VPd3Ni2SiGe2 (Pm)

This crystal was built from VPd3Ni2Si3 (Amm2; itself made from PdNiSi by substitution) by replacing 66.7% of the Si by Ge in an ordered pattern.

Method
VASP relaxed the cell in PBEsol, with PBE PAW potentials (Si, V_sv, Ni, Ge_d, Pd), a 500 eV cutoff, Gaussian smearing of 0.1 eV. A copy was also relaxed with the machine-learned potential SevenNet-l3i5.

Computing times, on virtual CPUs of a shared server
Method | k-points | One run
PBEsol (VASP) | 8×6×6 | 3.4 min on 6 CPUs
SevenNet-l3i5 | n/a | under 1 s on 1 CPU
One run is the wall time to compute the 9-atom cell from scratch, at fixed geometry with those k-points, plus any analysis of its bands, orbitals and charges, which differs between methods.

The spins were started parallel, and another order may lie lower. The k-mesh alone can make changes of about 3% in the density of states, so its trend here is hardly resolved.

Structure
data_VPd3Ni2SiGe2
_symmetry_space_group_name_H-M 'Pm'
_symmetry_Int_Tables_number 6
_cell_length_a 6.139
_cell_length_b 3.577
_cell_length_c 6.272
_cell_angle_alpha 90
_cell_angle_beta 117.82
_cell_angle_gamma 90
loop_
_atom_site_label
_atom_site_fract_x
_atom_site_fract_y
_atom_site_fract_z
Ge1 0.6874 0 0.3403
Si1 0.3359 0 0.6851
Ge2 0.9783 0.5 0.9796
V1 0.2533 0 0.2461
Ni1 0.9953 0 0.7423
Ni2 0.7395 0 0.9943
Pd1 0.0386 0.5 0.4264
Pd2 0.4064 0.5 0.9877
Pd3 0.5653 0.5 0.5982

Stability
At 0 K, SevenNet-l3i5 finds no imaginary vibration in a supercell of 72 atoms.

Properties
Property | PBEsol | SevenNet-l3i5
Formation energy (eV/atom) | −0.401 | −0.440
Spin moment per atom (μB) | 0.15 | n/a
Volume per atom (Å³) | 13.53 | 13.95
Bulk modulus (GPa) | n/a | 175

It has no band gap in PBEsol, and the states at the Fermi level are mainly V d, Pd d and Ni d.